AlInGa6As8 (I-42m)

This crystal was built from InGa3As4 (P-4m2; itself made from GaAs by substitution) by replacing 50% of the In by Al in an ordered pattern.

Structure relaxed by LDA in the program VASP. Also run on that structure: the hybrid HSE06@PBE (GPAW). Relaxed separately: the machine-learned potential PET-MAD-S 1.6.

Computing times, on virtual CPUs of a shared server
Method | k-points | One run
LDA (VASP) | 4×4×4 | not given
mBJ (VASP) | 4×4×4 | not given
HSE06@PBE (GPAW) | 2×2×2 | 3.6 min on 2 CPUs
PET-MAD-S 1.6 | n/a | under 1 s on 1 CPU
One run is the wall time to compute the 16-atom cell from scratch, at fixed geometry with those k-points, plus any analysis of its bands, orbitals and charges, which differs between methods.

The crystal is tetragonal (I-42m). Its primitive cell in extended XYZ format, in Å:
16
Lattice="-4.0058 4.0058 0 4.0058 4.0058 0 0 -4.0058 -11.3426" pbc="T T T"
Ga -2.003 2.003 -8.452
Ga 2.003 2.003 -8.452
Ga 0 4.006 -5.705
Ga 0 0 -5.638
Ga -2.003 2.003 -2.891
Ga 2.003 2.003 -2.891
As 0 -1.978 -7.061
As 0 1.978 -7.061
As 1.978 4.006 -4.282
As -1.978 4.006 -4.282
As 0 6.098 -1.506
As 0 1.913 -1.506
As -2.092 0 -9.837
As 2.092 0 -9.837
Al 0 0 0
In 0 4.006 0

Al has 4 As at 2.43 Å; In has 4 As at 2.58 Å; Ga has 4 As at 2.44 Å.

Property | Method and value
Band gap (eV) | LDA gives 0.53, HSE06@PBE gives 1.45
Formation energy (eV/atom) | LDA gives −0.316, PET-MAD-S 1.6 gives −0.449
Volume per atom (Å³) | LDA gives 22.75, PET-MAD-S 1.6 gives 23.49
Bulk modulus (GPa) | PET-MAD-S 1.6 gives 62
Harmonic-mean electron mass (m_e) | LDA gives 0.034
Harmonic-mean hole mass (m_e) | LDA gives 0.08

In LDA the gap is direct in this ordered cell; the valence edge is mainly As p; the conduction edge is mainly As s and Ga s. The tight-binding model GFN1-xTB has no result, as it failed a test of convergence.

At 0 K, PET-MAD-S 1.6 finds no imaginary vibration in a supercell of 64 atoms.